Relaxed structures: Cu3Sn

In Cu3Sn, every Cu atom was replaced by Pd or Au. Each began in the structure of Cu3Sn, and the atoms and the lattice relaxed within its symmetry.

Cu3Sn (Fm-3m), unstable to distortion according to a learned potential, relaxed in r2SCAN (VASP):
{"group": "Fm-3m", "cell": {"a": 6.088}, "sites": [["Cu", "4a", 0, 0, 0], ["Cu", "8c", 0.25, 0.25, 0.25], ["Sn", "4b", 0, 0, 0.5]]}

Cu3Sn (Fm-3m), unstable to distortion according to a learned potential, relaxed in LDA (Quantum ESPRESSO):
{"group": "Fm-3m", "cell": {"a": 5.987}, "sites": [["Cu", "4a", 0, 0, 0], ["Cu", "8c", 0.25, 0.25, 0.25], ["Sn", "4b", 0, 0, 0.5]]}

Cu3Sn (Fm-3m), unstable to distortion according to a learned potential, relaxed in BEEF-vdW (VASP):
{"group": "Fm-3m", "cell": {"a": 6.222}, "sites": [["Cu", "4a", 0, 0, 0], ["Cu", "8c", 0.25, 0.25, 0.25], ["Sn", "4b", 0, 0, 0.5]]}

Cu3Sn (Fm-3m), unstable to distortion according to a learned potential, relaxed in SCAN (VASP):
{"group": "Fm-3m", "cell": {"a": 6.054}, "sites": [["Cu", "4a", 0, 0, 0], ["Cu", "8c", 0.25, 0.25, 0.25], ["Sn", "4b", 0, 0, 0.5]]}

Cu3Sn (Fm-3m), unstable to distortion according to a learned potential, relaxed in HSE06 (VASP):
{"group": "Fm-3m", "cell": {"a": 6.139}, "sites": [["Cu", "4a", 0, 0, 0], ["Cu", "8c", 0.25, 0.25, 0.25], ["Sn", "4b", 0, 0, 0.5]]}

Cu3Sn (Fm-3m), unstable to distortion according to a learned potential, relaxed in HSEsol (VASP):
{"group": "Fm-3m", "cell": {"a": 6.06}, "sites": [["Cu", "4a", 0, 0, 0], ["Cu", "8c", 0.25, 0.25, 0.25], ["Sn", "4b", 0, 0, 0.5]]}

Pd3Sn (Fm-3m), unstable to distortion according to a learned potential, relaxed in r2SCAN (VASP):
{"group": "Fm-3m", "cell": {"a": 6.368}, "sites": [["Pd", "4a", 0, 0, 0], ["Pd", "8c", 0.25, 0.25, 0.25], ["Sn", "4b", 0, 0, 0.5]]}

Pd3Sn (Fm-3m), unstable to distortion according to a learned potential, relaxed in BEEF-vdW (VASP):
{"group": "Fm-3m", "cell": {"a": 6.467}, "sites": [["Pd", "4a", 0, 0, 0], ["Pd", "8c", 0.25, 0.25, 0.25], ["Sn", "4b", 0, 0, 0.5]]}

Pd3Sn (Fm-3m), unstable to distortion according to a learned potential, relaxed in SCAN (VASP):
{"group": "Fm-3m", "cell": {"a": 6.335}, "sites": [["Pd", "4a", 0, 0, 0], ["Pd", "8c", 0.25, 0.25, 0.25], ["Sn", "4b", 0, 0, 0.5]]}

Pd3Sn (Fm-3m), unstable to distortion according to a learned potential, relaxed in HSEsol (VASP):
{"group": "Fm-3m", "cell": {"a": 6.296}, "sites": [["Pd", "4a", 0, 0, 0], ["Pd", "8c", 0.25, 0.25, 0.25], ["Sn", "4b", 0, 0, 0.5]]}

Au3Sn (Fm-3m), unstable to distortion according to a learned potential, relaxed in LDA (Quantum ESPRESSO):
{"group": "Fm-3m", "cell": {"a": 6.626}, "sites": [["Au", "4a", 0, 0, 0], ["Au", "8c", 0.25, 0.25, 0.25], ["Sn", "4b", 0, 0, 0.5]]}

Au3Sn (Fm-3m), unstable to distortion according to a learned potential, relaxed in BEEF-vdW (VASP):
{"group": "Fm-3m", "cell": {"a": 6.907}, "sites": [["Au", "4a", 0, 0, 0], ["Au", "8c", 0.25, 0.25, 0.25], ["Sn", "4b", 0, 0, 0.5]]}

Au3Sn (Fm-3m), unstable to distortion according to a learned potential, relaxed in SCAN (VASP):
{"group": "Fm-3m", "cell": {"a": 6.697}, "sites": [["Au", "4a", 0, 0, 0], ["Au", "8c", 0.25, 0.25, 0.25], ["Sn", "4b", 0, 0, 0.5]]}

Au3Sn (Fm-3m), unstable to distortion according to a learned potential, relaxed in HSEsol (VASP):
{"group": "Fm-3m", "cell": {"a": 6.665}, "sites": [["Au", "4a", 0, 0, 0], ["Au", "8c", 0.25, 0.25, 0.25], ["Sn", "4b", 0, 0, 0.5]]}

Pd3Sn (Fm-3m), held on the lattice of Cu3Sn, relaxed in r2SCAN (VASP):
{"group": "Fm-3m", "cell": {"a": 6.088}, "sites": [["Pd", "4a", 0, 0, 0], ["Pd", "8c", 0.25, 0.25, 0.25], ["Sn", "4b", 0, 0, 0.5]]}

Pd3Sn (Fm-3m), held on the lattice of Cu3Sn, relaxed in PBEsol (VASP):
{"group": "Fm-3m", "cell": {"a": 6.059}, "sites": [["Pd", "4a", 0, 0, 0], ["Pd", "8c", 0.25, 0.25, 0.25], ["Sn", "4b", 0, 0, 0.5]]}

Pd3Sn (Fm-3m), held on the lattice of Cu3Sn, relaxed in LDA (Quantum ESPRESSO):
{"group": "Fm-3m", "cell": {"a": 5.987}, "sites": [["Pd", "4a", 0, 0, 0], ["Pd", "8c", 0.25, 0.25, 0.25], ["Sn", "4b", 0, 0, 0.5]]}

Pd3Sn (Fm-3m), held on the lattice of Cu3Sn, relaxed in BEEF-vdW (VASP):
{"group": "Fm-3m", "cell": {"a": 6.223}, "sites": [["Pd", "4a", 0, 0, 0], ["Pd", "8c", 0.25, 0.25, 0.25], ["Sn", "4b", 0, 0, 0.5]]}

Pd3Sn (Fm-3m), held on the lattice of Cu3Sn, relaxed in SCAN (VASP):
{"group": "Fm-3m", "cell": {"a": 6.055}, "sites": [["Pd", "4a", 0, 0, 0], ["Pd", "8c", 0.25, 0.25, 0.25], ["Sn", "4b", 0, 0, 0.5]]}

Pd3Sn (Fm-3m), held on the lattice of Cu3Sn, relaxed in HSE06 (VASP):
{"group": "Fm-3m", "cell": {"a": 6.139}, "sites": [["Pd", "4a", 0, 0, 0], ["Pd", "8c", 0.25, 0.25, 0.25], ["Sn", "4b", 0, 0, 0.5]]}

Pd3Sn (Fm-3m), held on the lattice of Cu3Sn, relaxed in HSEsol (VASP):
{"group": "Fm-3m", "cell": {"a": 6.06}, "sites": [["Pd", "4a", 0, 0, 0], ["Pd", "8c", 0.25, 0.25, 0.25], ["Sn", "4b", 0, 0, 0.5]]}
